Relaxed structures from a DFT study of Cu on Zr's site in ZrO2 (P42/nmc)

They can include metastable forms and reference structures, such as a clean host or a free molecule. Learned potentials proposed many of the starting structures, and made any amorphous part.

A periodic cell (CuO40Zr19, charge -3), relaxed in r2SCAN:
60
Lattice="3.6008 7.2017 -5.2272 3.6008 7.2017 5.2272 7.2017 -3.6008 -5.2272" pbc="T T T"
O 9.896 2.642 -8.138
O 8.148 4.511 -7.561
Zr 10.01 4.524 -6.557
Zr 6.366 4.507 -6.516
O 6.367 2.703 -5.555
O 9.842 2.697 -5.558
O 9.858 6.343 -5.555
O 6.327 6.323 -5.505
O 13.514 9.855 -5.513
O 8.093 8.13 -4.987
O 8.126 0.881 -4.915
O 4.546 4.488 -4.931
O 8.078 4.518 -4.916
O 11.651 8.102 -4.936
Zr 8.113 -0.944 -3.922
Zr 4.464 2.687 -3.927
Zr 8.104 2.699 -3.921
Zr 4.511 6.305 -3.9
Zr 8.092 6.34 -3.916
Zr 11.711 6.286 -3.942
Zr 8.091 9.891 -3.898
Zr 11.702 9.896 -3.924
O 6.299 6.047 -2.972
O 6.304 10.151 -2.972
O 6.317 -0.853 -2.916
O 2.674 2.69 -2.859
O 6.285 2.679 -2.927
O 9.924 2.729 -2.93
O 9.894 6.256 -2.914
O 9.908 9.958 -2.908
O 4.505 8.09 -2.43
O 8.102 8.108 -2.428
O 4.483 0.924 -2.341
O 8.103 0.972 -2.287
O 8.108 4.437 -2.288
O 4.457 4.453 -2.289
O 11.659 8.094 -2.332
O 8.148 11.752 -2.29
Zr 2.705 0.899 -1.309
Zr 6.3 0.957 -1.329
Zr 9.912 4.437 -1.328
Zr 2.64 4.493 -1.291
Zr 6.28 4.604 -1.293
Cu 6.296 8.101 -1.297
Zr 9.799 8.076 -1.325
Zr 6.329 11.592 -1.289
O 2.679 2.678 -0.278
O 6.3 2.741 -0.283
O 9.954 6.254 -0.328
O 6.317 6.3 -0.192
O 6.299 9.895 -0.19
O 0.91 0.867 0.24
O 4.458 4.509 0.297
O 8.16 4.491 0.291
O 4.254 8.102 0.351
O 8.356 8.097 0.354
Zr 4.543 6.309 1.301
Zr 8.098 6.307 1.282
O 6.333 6.312 2.367
O 4.526 8.083 2.887

A periodic cell (CuO40Zr19, charge -1), relaxed in r2SCAN:
60
Lattice="3.6008 7.2017 -5.2272 3.6008 7.2017 5.2272 7.2017 -3.6008 -5.2272" pbc="T T T"
O 9.855 2.646 -8.125
O 8.099 4.498 -7.588
Zr 9.994 4.506 -6.652
Zr 6.331 4.52 -6.49
O 6.34 2.737 -5.495
O 10.018 2.744 -5.53
O 10.008 6.23 -5.479
O 6.362 6.345 -5.547
O 13.517 9.91 -5.516
O 8.132 0.913 -4.958
O 4.512 4.536 -4.973
O 8.098 4.495 -4.95
O 11.772 8.069 -4.951
O 8.211 8.08 -4.757
Zr 4.444 6.372 -3.955
Zr 8.092 -0.942 -3.937
Zr 8.051 2.689 -3.903
Zr 4.48 2.758 -3.915
Zr 7.978 6.243 -3.874
Zr 11.581 6.327 -3.882
Zr 8.065 9.935 -3.913
Zr 11.631 9.868 -3.928
O 2.636 2.599 -2.978
O 6.194 5.971 -3
O 6.271 10.221 -3.033
O 6.309 -0.873 -2.851
O 9.91 2.649 -2.933
O 6.285 2.766 -2.872
O 9.798 6.397 -2.851
O 9.852 9.793 -2.852
O 4.455 8.095 -2.556
O 8.184 11.767 -2.367
O 8.047 0.991 -2.305
O 4.391 4.366 -2.315
O 8.118 4.467 -2.344
O 11.658 8.042 -2.34
O 4.504 0.934 -2.192
O 7.831 8.076 -2.067
Zr 2.615 0.927 -1.41
Zr 6.241 4.496 -1.365
Zr 6.321 11.682 -1.389
Zr 2.618 4.524 -1.306
Zr 9.86 4.481 -1.3
Zr 9.754 8.098 -1.259
Zr 6.294 0.875 -1.246
Cu 6.341 8.105 -0.857
O 6.445 6.317 -0.357
O 6.541 9.886 -0.41
O 2.763 2.691 -0.336
O 6.352 2.684 -0.25
O 9.936 6.252 -0.256
O 0.947 0.906 0.136
O 4.733 8.126 0.181
O 4.605 4.516 0.254
O 8.106 4.479 0.279
O 8.421 8.103 0.491
Zr 4.498 6.294 1.268
Zr 8.122 6.277 1.31
O 6.308 6.403 2.286
O 4.395 8.117 2.776

A periodic cell (CuO40Zr19, charge -1, atomic moments summing to 1.9 μB), relaxed in r2SCAN:
60
Lattice="3.6008 7.2017 -5.2272 3.6008 7.2017 5.2272 7.2017 -3.6008 -5.2272" pbc="T T T"
O 9.891 2.712 -8.128
O 8.1 4.494 -7.585
Zr 6.322 4.497 -6.575
Zr 9.917 4.526 -6.493
O 9.864 2.649 -5.523
O 6.353 2.747 -5.527
O 6.292 6.26 -5.504
O 9.839 6.385 -5.507
O 13.493 9.899 -5.507
O 11.785 8.07 -4.962
O 8.072 0.88 -4.941
O 4.399 4.46 -4.944
O 8.143 4.515 -4.943
O 8.039 8.125 -4.928
Zr 8.063 -0.927 -3.902
Zr 4.514 2.649 -3.932
Zr 8.1 2.698 -3.944
Zr 4.477 6.277 -3.911
Zr 8.14 6.324 -3.905
Zr 11.716 6.277 -3.928
Zr 8.124 9.923 -3.912
Zr 11.704 9.9 -3.942
O 6.281 -0.909 -2.88
O 2.708 2.706 -2.902
O 6.311 2.688 -2.903
O 9.889 2.716 -2.896
O 6.299 6.319 -2.894
O 9.924 6.316 -2.878
O 6.304 9.889 -2.888
O 9.915 9.905 -2.905
O 11.706 8.119 -2.354
O 4.481 0.91 -2.31
O 8.111 0.868 -2.339
O 4.511 4.538 -2.334
O 8.093 4.541 -2.342
O 4.47 8.118 -2.314
O 8.137 8.097 -2.317
O 8.09 11.673 -2.333
Cu 6.302 8.105 -1.639
Zr 6.305 0.946 -1.341
Zr 2.679 4.5 -1.345
Zr 9.893 4.454 -1.338
Zr 6.298 4.638 -1.269
Zr 9.89 8.069 -1.264
Zr 6.304 11.565 -1.265
Zr 2.7 0.9 -1.249
O 2.726 2.74 -0.273
O 6.325 2.703 -0.284
O 9.98 6.216 -0.28
O 6.309 6.497 -0.319
O 6.31 9.705 -0.314
O 0.977 0.874 0.302
O 4.611 4.54 0.284
O 8.033 4.529 0.259
O 4.177 8.116 0.38
O 8.435 8.083 0.382
Zr 4.481 6.347 1.297
Zr 8.086 6.319 1.298
O 6.291 6.298 2.321
O 4.519 8.097 2.919

A periodic cell (CuO40Zr19, charge +1), relaxed in r2SCAN:
60
Lattice="3.6008 7.2017 -5.2272 3.6008 7.2017 5.2272 7.2017 -3.6008 -5.2272" pbc="T T T"
O 9.984 2.922 -8.087
O 10.007 6.024 -8.097
O 8.013 4.503 -7.638
Zr 6.24 4.494 -6.556
Zr 9.704 4.528 -6.493
O 6.283 2.7 -5.53
O 9.927 2.7 -5.472
O 6.266 6.298 -5.544
O 9.928 6.35 -5.47
O 13.538 9.883 -5.522
O 8.114 0.977 -5.069
O 4.487 4.465 -5.068
O 8.055 8.116 -5.072
O 8.118 4.53 -5.028
O 11.801 8.104 -5.038
Zr 8.091 -0.77 -4.042
Zr 4.491 6.211 -4.031
Zr 11.735 9.928 -3.966
Zr 4.49 2.733 -3.948
Zr 8.086 2.733 -3.949
Zr 8.036 6.385 -3.876
Zr 11.686 6.427 -3.881
Zr 8.03 9.827 -3.903
O 6.232 6.144 -2.953
O 6.227 10.065 -2.963
O 2.698 2.603 -2.915
O 9.872 2.615 -2.885
O 6.283 2.806 -2.921
O 9.903 6.365 -2.877
O 9.899 9.876 -2.933
O 8.074 8.114 -2.491
O 4.575 0.827 -2.441
O 7.993 0.921 -2.446
O 4.418 4.469 -2.443
O 8.144 4.52 -2.382
O 11.759 8.143 -2.45
O 8.097 11.697 -2.422
Zr 2.716 0.892 -1.381
Zr 6.275 4.53 -1.414
Zr 9.829 8.134 -1.443
Zr 6.226 11.644 -1.409
Zr 6.288 0.928 -1.289
Zr 2.701 4.53 -1.299
Zr 9.893 4.508 -1.28
O 4.714 8.065 -1.055
Cu 6.527 8.074 -0.696
O 2.668 2.716 -0.328
O 6.394 2.699 -0.308
O 6.425 6.284 -0.252
O 9.92 6.353 -0.278
O 6.372 9.865 -0.274
O 4.551 4.466 0.181
O 8.182 4.492 0.234
O 8.133 8.089 0.188
O 0.924 0.912 0.435
O 4.408 8.087 0.401
Zr 4.474 6.133 1.344
Zr 8.142 6.234 1.31
O 6.296 6.322 2.314
O 4.463 8.086 2.901

A periodic cell (CuO40Zr19, charge +1, atomic moments summing to 1.9 μB), relaxed in r2SCAN:
60
Lattice="3.6008 7.2017 -5.2272 3.6008 7.2017 5.2272 7.2017 -3.6008 -5.2272" pbc="T T T"
O 9.976 2.904 -8.093
O 7.984 4.467 -7.644
Zr 6.226 4.51 -6.55
Zr 9.705 4.526 -6.515
O 6.315 2.732 -5.531
O 9.909 2.709 -5.467
O 6.279 6.301 -5.546
O 9.926 6.335 -5.489
O 13.55 9.859 -5.52
O 8.069 0.97 -5.07
O 4.514 4.468 -5.056
O 8.121 4.539 -5.017
O 8.058 8.121 -4.965
O 11.761 8.112 -5.038
Zr 8.073 -0.785 -4.042
Zr 4.492 6.205 -4.018
Zr 4.485 2.723 -3.946
Zr 8.077 2.731 -3.938
Zr 8.031 6.339 -3.895
Zr 11.684 6.411 -3.904
Zr 8.015 9.888 -3.915
Zr 11.711 9.917 -3.948
O 6.237 6.147 -2.953
O 6.217 10.064 -2.971
O 6.384 -1.181 -2.895
O 2.699 2.608 -2.92
O 9.877 2.644 -2.889
O 6.282 2.779 -2.91
O 9.874 6.465 -2.909
O 9.861 9.78 -2.931
O 4.551 0.82 -2.366
O 7.997 0.918 -2.436
O 4.431 4.475 -2.429
O 8.146 4.523 -2.387
O 11.779 8.137 -2.444
O 8.096 11.7 -2.431
O 7.966 8.12 -2.303
Zr 2.696 0.904 -1.367
Zr 6.283 4.549 -1.388
Zr 9.888 8.126 -1.366
Zr 6.229 11.62 -1.389
Zr 6.293 0.942 -1.275
Zr 2.712 4.544 -1.308
Zr 9.889 4.462 -1.282
O 4.676 8.071 -1.181
Cu 6.639 8.079 -0.877
O 2.665 2.727 -0.333
O 6.363 2.722 -0.294
O 9.958 6.303 -0.314
O 6.386 9.892 -0.273
O 6.439 6.264 -0.248
O 4.519 4.484 0.19
O 8.202 4.472 0.237
O 4.512 8.093 0.293
O 8.23 8.081 0.271
O 0.948 0.898 0.42
Zr 4.474 6.18 1.326
Zr 8.113 6.23 1.302
O 6.282 6.332 2.316
O 4.45 8.117 2.852

A periodic cell (CuO40Zr19, charge +3, atomic moments summing to 1.8 μB), relaxed in r2SCAN:
60
Lattice="3.6008 7.2017 -5.2272 3.6008 7.2017 5.2272 7.2017 -3.6008 -5.2272" pbc="T T T"
O 9.854 2.68 -8.077
O 8.021 4.445 -7.646
Zr 6.262 4.477 -6.561
Zr 9.795 4.517 -6.62
O 10.23 2.857 -5.458
O 6.168 6.203 -5.471
O 13.512 9.982 -5.472
O 6.319 2.79 -5.374
O 10.033 6.224 -5.358
O 8.225 0.989 -4.962
O 8.165 4.486 -5.049
O 8.105 8.012 -4.987
O 11.9 8.058 -4.98
Zr 8.043 -0.875 -3.954
Zr 4.398 6.248 -3.988
Zr 8.107 9.802 -3.959
Zr 8.089 2.731 -3.875
Zr 8.145 6.232 -3.936
Zr 11.664 9.926 -3.926
Zr 4.611 2.696 -3.783
Zr 11.601 6.535 -3.629
O 2.727 2.796 -2.887
O 6.291 6.423 -2.945
O 6.253 -0.941 -2.818
O 6.365 2.668 -2.755
O 9.884 2.665 -2.818
O 6.298 9.843 -2.824
O 9.849 9.827 -2.819
O 9.805 6.417 -2.721
O 8.097 11.741 -2.469
O 8.09 0.818 -2.373
O 4.594 4.58 -2.41
O 8.081 4.56 -2.402
O 4.467 8.049 -2.413
O 4.494 0.933 -2.307
O 8.034 8.113 -2.336
O 11.683 8.141 -2.288
Cu 6.247 7.984 -2.003
Zr 6.277 11.876 -1.374
Zr 6.303 0.83 -1.292
Zr 2.634 0.872 -1.299
Zr 2.777 4.533 -1.287
Zr 9.892 4.587 -1.283
Zr 6.333 4.531 -1.209
Zr 9.803 8.189 -1.195
O 6.054 9.096 -0.469
O 2.696 2.686 -0.265
O 6.355 2.644 -0.186
O 6.242 6.286 -0.162
O 9.972 6.355 -0.184
O 0.895 0.908 0.206
O 4.5 4.402 0.207
O 8.12 4.535 0.227
O 5.07 8.549 0.215
O 7.796 11.535 0.177
O 8.255 8.168 0.339
Zr 4.559 6.158 1.298
Zr 8.025 6.368 1.269
O 6.298 6.362 2.42
O 4.444 8.178 2.749

A periodic cell (CuO40Zr19, charge -2, atomic moments summing to 1 μB), relaxed in r2SCAN:
60
Lattice="3.6008 7.2017 -5.2272 3.6008 7.2017 5.2272 7.2017 -3.6008 -5.2272" pbc="T T T"
O 9.88 2.666 -8.14
O 8.105 4.469 -7.58
Zr 6.321 4.512 -6.55
Zr 9.933 4.544 -6.519
O 6.347 6.307 -5.562
O 6.397 2.735 -5.545
O 9.874 2.68 -5.53
O 9.819 6.383 -5.549
O 13.502 9.891 -5.504
O 4.533 4.499 -4.95
O 8.101 0.882 -4.916
O 8.149 4.514 -4.943
O 11.664 8.126 -4.948
O 8.065 8.151 -4.929
Zr 8.097 -0.916 -3.892
Zr 4.469 2.704 -3.911
Zr 8.104 2.722 -3.928
Zr 4.494 6.302 -3.896
Zr 8.134 6.33 -3.926
Zr 11.75 6.325 -3.922
Zr 8.097 9.946 -3.902
Zr 11.684 9.942 -3.929
O 6.309 6.034 -3.025
O 6.302 -0.938 -2.908
O 6.305 2.673 -2.91
O 9.92 2.707 -2.915
O 9.924 6.269 -2.899
O 9.895 9.874 -2.904
O 2.696 2.669 -2.802
O 6.302 9.879 -2.833
O 4.491 0.886 -2.315
O 8.123 0.872 -2.313
O 4.462 4.472 -2.308
O 8.127 4.454 -2.321
O 4.491 8.024 -2.332
O 8.111 8.019 -2.33
O 11.695 8.084 -2.334
O 8.096 11.652 -2.313
Cu 6.306 8.137 -1.621
Zr 2.721 0.936 -1.263
Zr 6.311 0.984 -1.318
Zr 2.661 4.51 -1.302
Zr 9.918 4.465 -1.347
Zr 6.298 4.651 -1.304
Zr 9.855 8.082 -1.287
Zr 6.316 11.605 -1.238
O 6.31 6.486 -0.365
O 6.295 2.748 -0.288
O 9.958 6.241 -0.299
O 2.72 2.739 -0.215
O 6.302 9.916 -0.12
O 0.963 0.887 0.291
O 8.05 4.539 0.261
O 4.566 4.551 0.293
O 8.401 8.131 0.378
O 4.208 8.161 0.369
Zr 4.5 6.381 1.268
Zr 8.096 6.35 1.273
O 6.302 6.276 2.281
O 4.538 8.067 2.914

A periodic cell (CuO40Zr19, atomic moments summing to 0.9 μB), relaxed in r2SCAN:
60
Lattice="3.6008 7.2017 -5.2272 3.6008 7.2017 5.2272 7.2017 -3.6008 -5.2272" pbc="T T T"
O 9.886 2.734 -8.114
O 8.085 4.498 -7.583
Zr 9.984 4.495 -6.624
Zr 6.316 4.508 -6.495
O 6.275 2.706 -5.478
O 10.026 2.74 -5.505
O 10.002 6.224 -5.462
O 6.346 6.339 -5.545
O 13.504 9.924 -5.503
O 8.13 0.919 -4.974
O 8.098 4.476 -4.972
O 4.496 4.551 -4.982
O 11.785 8.067 -4.96
O 8.19 8.076 -4.812
Zr 8.12 -0.894 -3.912
Zr 8.06 2.693 -3.901
Zr 4.467 2.79 -3.925
Zr 8.002 6.239 -3.898
Zr 11.608 6.326 -3.881
Zr 4.481 6.365 -3.934
Zr 8.072 9.927 -3.93
Zr 11.655 9.865 -3.928
O 2.649 2.606 -2.963
O 6.233 5.958 -3.003
O 6.296 10.238 -3.031
O 6.318 -0.963 -2.858
O 9.902 2.627 -2.916
O 6.275 2.76 -2.88
O 9.852 9.787 -2.859
O 9.812 6.414 -2.847
O 8.14 4.455 -2.35
O 4.604 8.099 -2.401
O 11.681 8.077 -2.35
O 8.185 11.774 -2.374
O 4.525 0.892 -2.265
O 8.024 0.946 -2.332
O 4.393 4.403 -2.347
O 7.83 8.079 -2.139
Zr 2.645 0.916 -1.396
Zr 6.251 4.484 -1.382
Zr 6.31 11.712 -1.4
Zr 2.642 4.524 -1.294
Zr 9.867 4.505 -1.266
Zr 9.77 8.105 -1.303
Zr 6.284 0.866 -1.242
Cu 6.375 8.104 -0.864
O 6.414 6.304 -0.362
O 6.508 9.904 -0.411
O 2.768 2.693 -0.339
O 6.354 2.668 -0.257
O 9.883 6.306 -0.236
O 0.926 0.93 0.216
O 4.605 4.506 0.236
O 4.773 8.124 0.235
O 8.084 4.478 0.274
O 8.148 8.099 0.367
Zr 8.11 6.243 1.323
Zr 4.5 6.274 1.285
O 6.306 6.394 2.292
O 4.403 8.118 2.823

A periodic cell (CuO40Zr19, charge +2, atomic moments summing to 0.9 μB), relaxed in r2SCAN:
60
Lattice="3.6008 7.2017 -5.2272 3.6008 7.2017 5.2272 7.2017 -3.6008 -5.2272" pbc="T T T"
O 9.838 2.672 -8.089
O 8.027 4.448 -7.647
Zr 9.815 4.519 -6.637
Zr 6.29 4.471 -6.542
O 10.271 2.874 -5.482
O 6.177 6.2 -5.457
O 13.533 9.969 -5.493
O 6.318 2.77 -5.388
O 10.026 6.223 -5.368
O 8.256 1.006 -4.953
O 8.165 4.482 -5.034
O 8.08 8.019 -4.953
O 11.903 8.048 -4.979
Zr 4.379 6.246 -3.996
Zr 8.106 -0.854 -3.938
Zr 8.073 2.729 -3.856
Zr 8.129 6.231 -3.933
Zr 8.043 9.826 -3.915
Zr 11.649 9.908 -3.933
Zr 4.591 2.696 -3.791
Zr 11.591 6.526 -3.637
O 9.892 2.632 -2.854
O 2.713 2.781 -2.903
O 6.287 6.342 -2.918
O 6.296 10.116 -2.889
O 6.278 -0.943 -2.821
O 6.33 2.732 -2.77
O 9.832 9.819 -2.826
O 9.793 6.412 -2.734
O 8.022 0.909 -2.355
O 8.1 4.536 -2.38
O 4.554 4.573 -2.395
O 4.48 8.029 -2.411
O 8.17 11.806 -2.443
O 4.506 0.954 -2.283
O 7.988 8.121 -2.307
O 11.669 8.129 -2.287
Cu 6.232 7.842 -1.928
Zr 6.285 11.835 -1.444
Zr 6.29 0.841 -1.266
Zr 2.636 0.857 -1.302
Zr 2.759 4.545 -1.275
Zr 9.898 4.572 -1.27
Zr 6.317 4.506 -1.227
Zr 9.769 8.17 -1.221
O 6.052 9.095 -0.564
O 2.683 2.678 -0.293
O 6.366 2.648 -0.194
O 9.983 6.356 -0.199
O 6.254 6.225 -0.126
O 0.91 0.907 0.22
O 4.478 4.402 0.218
O 8.15 4.52 0.235
O 5.111 8.563 0.211
O 7.797 11.523 0.171
O 8.248 8.152 0.354
Zr 4.594 6.171 1.297
Zr 8.05 6.346 1.279
O 6.336 6.405 2.426
O 4.441 8.162 2.742

A periodic cell (CuO40Zr19, charge +2, atomic moments summing to 2.7 μB), relaxed in r2SCAN:
60
Lattice="3.6008 7.2017 -5.2272 3.6008 7.2017 5.2272 7.2017 -3.6008 -5.2272" pbc="T T T"
O 9.825 2.661 -8.096
O 8.052 4.485 -7.655
Zr 6.312 4.467 -6.559
Zr 9.838 4.511 -6.649
O 10.209 2.847 -5.476
O 6.16 6.239 -5.549
O 13.498 10.007 -5.484
O 6.333 2.769 -5.411
O 10.038 6.222 -5.374
O 8.144 4.502 -5.042
O 8.104 8.023 -4.965
O 11.904 8.058 -4.964
O 8.286 0.986 -4.923
Zr 4.389 6.275 -3.975
Zr 11.65 9.944 -3.958
Zr 8.144 -0.841 -3.906
Zr 8.089 2.745 -3.884
Zr 8.12 6.245 -3.932
Zr 8.038 9.82 -3.897
Zr 4.567 2.723 -3.798
Zr 11.592 6.528 -3.647
O 6.288 6.195 -2.993
O 9.917 2.626 -2.869
O 2.7 2.739 -2.882
O 6.31 -0.929 -2.815
O 6.327 2.774 -2.805
O 9.851 9.855 -2.843
O 6.3 10.077 -2.821
O 9.8 6.397 -2.737
O 4.507 4.534 -2.366
O 8.148 4.491 -2.381
O 4.474 7.973 -2.386
O 8.164 11.816 -2.419
O 4.528 0.931 -2.302
O 8.035 0.943 -2.343
O 8.008 8.105 -2.348
O 11.66 8.116 -2.264
Cu 6.249 7.686 -1.774
Zr 6.293 11.863 -1.422
Zr 6.303 0.828 -1.251
Zr 2.647 0.889 -1.332
Zr 2.732 4.547 -1.272
Zr 6.326 4.466 -1.304
Zr 9.902 4.609 -1.253
Zr 9.743 8.182 -1.262
O 6.267 6.352 -0.379
O 5.964 9.015 -0.397
O 2.74 2.687 -0.253
O 6.386 2.629 -0.228
O 9.954 6.381 -0.181
O 4.579 4.432 0.244
O 8.053 4.569 0.238
O 7.781 11.539 0.188
O 0.915 0.938 0.256
O 8.225 8.191 0.331
O 5.001 8.448 0.341
Zr 4.543 6.185 1.296
Zr 8.131 6.393 1.283
O 6.332 6.425 2.278
O 4.429 8.163 2.815

A periodic cell (CuO40Zr19, charge +5), relaxed in r2SCAN:
60
Lattice="3.6008 7.2017 -5.2272 3.6008 7.2017 5.2272 7.2017 -3.6008 -5.2272" pbc="T T T"
O 9.823 2.715 -8.011
O 8.015 4.527 -7.66
Zr 9.795 4.477 -6.593
Zr 6.22 4.419 -6.538
O 5.973 6.255 -5.63
O 10.112 2.831 -5.355
O 13.427 10.024 -5.423
O 6.193 2.675 -5.303
O 10.045 6.164 -5.285
O 8.036 4.488 -5.088
O 8.132 7.991 -5.075
O 8.208 0.977 -5.016
O 11.935 7.988 -5.001
Zr 4.318 6.344 -4.015
Zr 8.097 9.793 -3.955
Zr 8.126 -0.829 -3.892
Zr 8.114 2.748 -3.896
Zr 8.294 6.243 -3.918
Zr 11.655 9.895 -3.92
Zr 4.641 2.862 -3.691
Zr 11.695 6.419 -3.678
O 6.3 6.736 -3.479
O 9.867 2.713 -2.755
O 2.77 2.773 -2.774
O 6.298 9.672 -2.765
O 9.862 9.872 -2.756
O 6.331 -0.994 -2.736
O 6.411 2.735 -2.685
O 9.941 6.395 -2.674
O 8.104 4.631 -2.451
O 8.042 11.713 -2.463
O 8.117 0.833 -2.404
O 4.595 0.897 -2.417
O 4.612 4.632 -2.447
O 8.12 8.019 -2.381
O 11.736 8.143 -2.353
O 4.488 7.913 -2.327
Cu 6.304 7.863 -2.012
Zr 2.716 0.918 -1.352
Zr 6.34 0.781 -1.25
Zr 2.812 4.56 -1.25
Zr 9.973 8.19 -1.295
Zr 6.269 11.908 -1.335
Zr 6.373 4.385 -1.245
Zr 9.874 4.678 -1.223
O 6.367 6.399 -0.893
O 6.318 8.797 -0.251
O 2.767 2.71 -0.187
O 6.375 2.55 -0.117
O 9.7 6.535 -0.084
O 0.726 1.045 0.243
O 4.632 4.483 0.205
O 7.992 4.552 0.233
O 7.781 11.56 0.181
O 5.168 8.303 0.418
O 7.536 8.353 0.365
Zr 4.456 6.213 1.395
Zr 8.14 6.278 1.405
O 6.288 6.373 2.251
O 4.45 8.153 2.855

A periodic cell (CuO40Zr19, charge +5, atomic moments summing to 1.8 μB), relaxed in r2SCAN:
60
Lattice="3.6008 7.2017 -5.2272 3.6008 7.2017 5.2272 7.2017 -3.6008 -5.2272" pbc="T T T"
O 9.813 2.725 -8.023
O 8.012 4.532 -7.662
Zr 9.803 4.488 -6.617
Zr 6.242 4.408 -6.545
O 5.966 6.296 -5.628
O 10.124 2.845 -5.38
O 13.434 10.013 -5.449
O 6.184 2.676 -5.316
O 10.048 6.176 -5.302
O 8.034 4.493 -5.09
O 8.08 7.981 -5.058
O 8.197 0.983 -5.016
O 11.937 7.993 -5.009
Zr 4.292 6.336 -4.015
Zr 8.125 -0.824 -3.884
Zr 8.118 2.748 -3.893
Zr 8.319 6.233 -3.916
Zr 8.089 9.797 -3.95
Zr 11.652 9.886 -3.933
Zr 4.648 2.876 -3.69
Zr 11.703 6.43 -3.687
O 6.297 6.408 -3.405
O 6.312 -0.981 -2.757
O 9.888 2.687 -2.794
O 2.766 2.773 -2.775
O 6.304 9.743 -2.751
O 9.863 9.873 -2.76
O 6.418 2.764 -2.701
O 9.955 6.401 -2.68
O 8.082 11.737 -2.451
O 4.604 0.93 -2.411
O 8.101 0.852 -2.405
O 4.578 4.616 -2.418
O 8.141 4.621 -2.432
O 4.497 7.932 -2.356
O 8.105 8.009 -2.393
O 11.735 8.149 -2.356
Cu 6.299 7.873 -2.06
Zr 2.739 0.961 -1.373
Zr 6.286 11.894 -1.366
Zr 6.346 0.791 -1.258
Zr 9.967 8.189 -1.305
Zr 6.374 4.412 -1.238
Zr 2.8 4.569 -1.236
Zr 9.893 4.674 -1.216
O 6.351 6.379 -0.766
O 2.751 2.72 -0.18
O 6.314 8.794 -0.23
O 6.355 2.554 -0.126
O 9.694 6.532 -0.101
O 4.613 4.471 0.222
O 8.01 4.532 0.242
O 7.782 11.57 0.185
O 0.729 1.043 0.264
O 5.154 8.302 0.424
O 7.527 8.354 0.39
Zr 4.49 6.223 1.359
Zr 8.114 6.28 1.368
O 6.298 6.394 2.29
O 4.457 8.159 2.862

A periodic cell (CuO40Zr19, charge +4, atomic moments summing to 0.9 μB), relaxed in r2SCAN:
60
Lattice="3.6008 7.2017 -5.2272 3.6008 7.2017 5.2272 7.2017 -3.6008 -5.2272" pbc="T T T"
O 9.852 2.681 -8.039
O 8.024 4.508 -7.675
Zr 9.82 4.505 -6.638
Zr 6.232 4.475 -6.502
O 13.538 9.974 -5.459
O 10.252 2.903 -5.424
O 6.141 6.249 -5.374
O 6.179 2.652 -5.332
O 10.043 6.172 -5.339
O 8.258 1.023 -5.056
O 8.066 4.459 -5.088
O 8.112 7.996 -5.09
O 11.937 7.994 -5.045
Zr 8.043 -0.803 -3.953
Zr 4.393 6.315 -4.001
Zr 8.136 9.834 -4.003
Zr 11.699 9.861 -3.959
Zr 8.105 2.734 -3.87
Zr 8.113 6.231 -3.943
Zr 4.622 2.847 -3.686
Zr 11.606 6.438 -3.702
O 6.275 -0.933 -2.774
O 9.883 2.674 -2.803
O 2.717 2.794 -2.842
O 6.296 6.347 -2.789
O 6.288 9.932 -2.762
O 9.89 9.893 -2.808
O 6.389 2.736 -2.716
O 9.829 6.383 -2.726
O 4.48 8.092 -2.525
O 8.069 8.137 -2.505
O 8.121 11.748 -2.489
O 8.065 0.88 -2.446
O 4.546 0.953 -2.447
O 4.587 4.564 -2.432
O 8.106 4.563 -2.426
Cu 6.274 8.11 -2.372
O 11.669 8.114 -2.391
Zr 9.887 8.204 -1.361
Zr 6.288 11.88 -1.421
Zr 6.298 0.806 -1.308
Zr 2.66 0.893 -1.324
Zr 2.778 4.545 -1.255
Zr 9.884 4.622 -1.258
Zr 6.365 4.519 -1.229
O 6.39 8.781 -0.306
O 6.353 2.624 -0.165
O 2.708 2.679 -0.219
O 9.752 6.54 -0.111
O 6.306 6.106 0.023
O 7.845 11.562 0.147
O 0.808 1.005 0.151
O 4.457 4.422 0.172
O 8.187 4.473 0.211
O 7.581 8.289 0.243
O 5.278 8.346 0.342
Zr 4.593 6.184 1.328
Zr 8.004 6.212 1.375
O 6.303 6.364 2.553
O 4.436 8.162 2.753

A periodic cell (CuO40Zr19, charge +7, atomic moments summing to 1.7 μB), relaxed in r2SCAN:
60
Lattice="3.6008 7.2017 -5.2272 3.6008 7.2017 5.2272 7.2017 -3.6008 -5.2272" pbc="T T T"
O 9.803 2.699 -7.901
O 9.959 6.198 -7.861
O 8.062 4.483 -7.662
Zr 6.253 4.355 -6.553
Zr 9.838 4.455 -6.551
O 6.037 6.3 -5.56
O 6.156 2.658 -5.274
O 10.144 2.838 -5.251
O 13.347 10.034 -5.336
O 10.071 6.14 -5.207
O 8.205 1.013 -5.057
O 8.049 4.467 -5.123
O 8.095 7.979 -5.127
O 11.912 7.948 -5.031
O 6.251 6.255 -4.113
Zr 4.18 6.346 -3.973
Zr 8.112 9.823 -3.981
Zr 8.08 -0.788 -3.932
Zr 8.12 2.76 -3.882
Zr 8.37 6.236 -3.921
Zr 11.637 9.9 -3.895
Zr 4.582 -0.966 -3.69
Zr 4.662 2.895 -3.685
Zr 11.691 6.422 -3.641
O 2.777 2.738 -2.786
O 6.28 9.801 -2.773
O 9.858 9.909 -2.712
O 6.42 2.76 -2.641
O 9.828 2.751 -2.643
O 9.957 6.394 -2.587
O 4.634 0.93 -2.469
O 8.103 8.052 -2.503
O 8.089 0.868 -2.448
O 4.603 4.626 -2.424
O 8.085 4.686 -2.444
O 4.519 7.903 -2.394
O 11.724 8.145 -2.386
O 8.032 11.723 -2.423
Cu 6.307 8.07 -2.21
Zr 2.792 1.027 -1.399
O 6.351 6.485 -1.353
Zr 9.964 8.18 -1.301
Zr 6.233 11.891 -1.312
Zr 6.378 0.765 -1.235
Zr 6.37 4.32 -1.229
Zr 2.826 4.619 -1.194
Zr 9.865 4.676 -1.19
O 2.8 2.759 -0.175
O 6.374 2.523 -0.069
O 6.321 8.758 -0.119
O 9.699 6.569 0.002
O 0.715 1.052 0.229
O 4.715 4.556 0.221
O 7.918 4.62 0.227
O 7.754 11.579 0.194
O 7.498 8.227 0.336
O 5.19 8.176 0.384
Zr 4.435 6.213 1.564
O 6.313 6.338 2.426
O 4.462 8.14 2.84
